Relaxed structures: VPt2S2Se4

In VPt2S2Se4, the spins of the V atoms were started parallel, alternating in sign from one plane of V to the next, or absent. The atoms, the lattice and the sizes of the moments relaxed in each state.

VPt2S2Se4 (P3m1), spins ferromagnetic, unstable to distortion according to a learned potential, relaxed in rev-vdW-DF2 (VASP):
{"group": "P3m1", "cell": {"a": 3.616, "c": 15.791}, "sites": [["Pt", "1a", 0, 0, 0.3409], ["Pt", "1a", 0, 0, 0.6644], ["S", "1b", "1/3", "2/3", 0.7413], ["S", "1c", "2/3", "1/3", 0.5881], ["Se", "1b", "1/3", "2/3", 0.086], ["Se", "1b", "1/3", "2/3", 0.4284], ["Se", "1c", "2/3", "1/3", 0.2531], ["Se", "1c", "2/3", "1/3", 0.9034], ["V", "1a", 0, 0, 0.9944]]}

VPt2S2Se4 (P3m1), spins alternating (0001) planes, relaxed in r2SCAN+D3(BJ) (VASP):
{"group": "P3m1", "cell": {"a": 3.592, "c": 32.177}, "sites": [["Pt", "1a", 0, 0, 0.1692], ["Pt", "1a", 0, 0, 0.3333], ["Pt", "1a", 0, 0, 0.6692], ["Pt", "1a", 0, 0, 0.8332], ["S", "1b", "1/3", "2/3", 0.3707], ["S", "1b", "1/3", "2/3", 0.8707], ["S", "1c", "2/3", "1/3", 0.296], ["S", "1c", "2/3", "1/3", 0.7959], ["Se", "1b", "1/3", "2/3", 0.0423], ["Se", "1b", "1/3", "2/3", 0.2118], ["Se", "1b", "1/3", "2/3", 0.5423], ["Se", "1b", "1/3", "2/3", 0.7118], ["Se", "1c", "2/3", "1/3", 0.1266], ["Se", "1c", "2/3", "1/3", 0.4528], ["Se", "1c", "2/3", "1/3", 0.6266], ["Se", "1c", "2/3", "1/3", 0.9528], ["V", "1a", 0, 0, 0.4974], ["V", "1a", 0, 0, 0.9974]]}

VPt2S2Se4 (P3m1), spins alternating (0001) planes, relaxed in rev-vdW-DF2 (VASP):
{"group": "P3m1", "cell": {"a": 3.616, "c": 31.572}, "sites": [["Pt", "1a", 0, 0, 0.1705], ["Pt", "1a", 0, 0, 0.3322], ["Pt", "1a", 0, 0, 0.6705], ["Pt", "1a", 0, 0, 0.8322], ["S", "1b", "1/3", "2/3", 0.3706], ["S", "1b", "1/3", "2/3", 0.8706], ["S", "1c", "2/3", "1/3", 0.294], ["S", "1c", "2/3", "1/3", 0.794], ["Se", "1b", "1/3", "2/3", 0.043], ["Se", "1b", "1/3", "2/3", 0.2142], ["Se", "1b", "1/3", "2/3", 0.543], ["Se", "1b", "1/3", "2/3", 0.7142], ["Se", "1c", "2/3", "1/3", 0.1266], ["Se", "1c", "2/3", "1/3", 0.4517], ["Se", "1c", "2/3", "1/3", 0.6266], ["Se", "1c", "2/3", "1/3", 0.9517], ["V", "1a", 0, 0, 0.4972], ["V", "1a", 0, 0, 0.9972]]}

VPt2S2Se4 (started in P3m1), spins alternating (10-10) planes, relaxed in r2SCAN+D3(BJ) (VASP):
{"group": "Cm", "cell": {"a": 6.241, "b": 3.576, "c": 16.141, "beta": 90.05}, "sites": [["Pt", "2a", 0.002, 0, 0.3379], ["Pt", "2a", 0.4979, 0.5, 0.6665], ["S", "2a", 0.1651, 0.5, 0.592], ["S", "2a", 0.3307, 0, 0.7412], ["Se", "2a", 0.162, 0.5, 0.9057], ["Se", "2a", 0.1694, 0.5, 0.2531], ["Se", "2a", 0.3346, 0, 0.4231], ["Se", "2a", 0.3381, 0, 0.0853], ["V", "2a", 0.0003, 0, 0.9953]]}

VPt2S2Se4 (started in P3m1), spins alternating (10-10) planes, relaxed in rev-vdW-DF2 (VASP):
{"group": "Cm", "cell": {"a": 6.261, "b": 3.597, "c": 15.853, "beta": 90.04}, "sites": [["Pt", "2a", 0.0017, 0, 0.6595], ["Pt", "2a", 0.4985, 0.5, 0.3353], ["S", "2a", 0.1658, 0.5, 0.4117], ["S", "2a", 0.3313, 0, 0.2585], ["Se", "2a", 0.1633, 0.5, 0.0971], ["Se", "2a", 0.1692, 0.5, 0.7473], ["Se", "2a", 0.3342, 0, 0.5719], ["Se", "2a", 0.3349, 0, 0.9134], ["V", "2a", 0.001, 0, 0.0053]]}

VPt2S2Se4 (P3m1), no spin, relaxed in r2SCAN+D3(BJ) (VASP):
{"group": "P3m1", "cell": {"a": 3.55, "c": 16.751}, "sites": [["Pt", "1a", 0, 0, 0.3402], ["Pt", "1a", 0, 0, 0.6657], ["S", "1b", "1/3", "2/3", 0.7389], ["S", "1c", "2/3", "1/3", 0.5926], ["Se", "1b", "1/3", "2/3", 0.0816], ["Se", "1b", "1/3", "2/3", 0.4236], ["Se", "1c", "2/3", "1/3", 0.2567], ["Se", "1c", "2/3", "1/3", 0.9065], ["V", "1a", 0, 0, 0.9941]]}

VPt2S2Se4 (P3m1), no spin, relaxed in rev-vdW-DF2 (VASP):
{"group": "P3m1", "cell": {"a": 3.584, "c": 16.077}, "sites": [["Pt", "1a", 0, 0, 0.3407], ["Pt", "1a", 0, 0, 0.6651], ["S", "1b", "1/3", "2/3", 0.7415], ["S", "1c", "2/3", "1/3", 0.589], ["Se", "1b", "1/3", "2/3", 0.0855], ["Se", "1b", "1/3", "2/3", 0.4279], ["Se", "1c", "2/3", "1/3", 0.2533], ["Se", "1c", "2/3", "1/3", 0.9028], ["V", "1a", 0, 0, 0.9942]]}
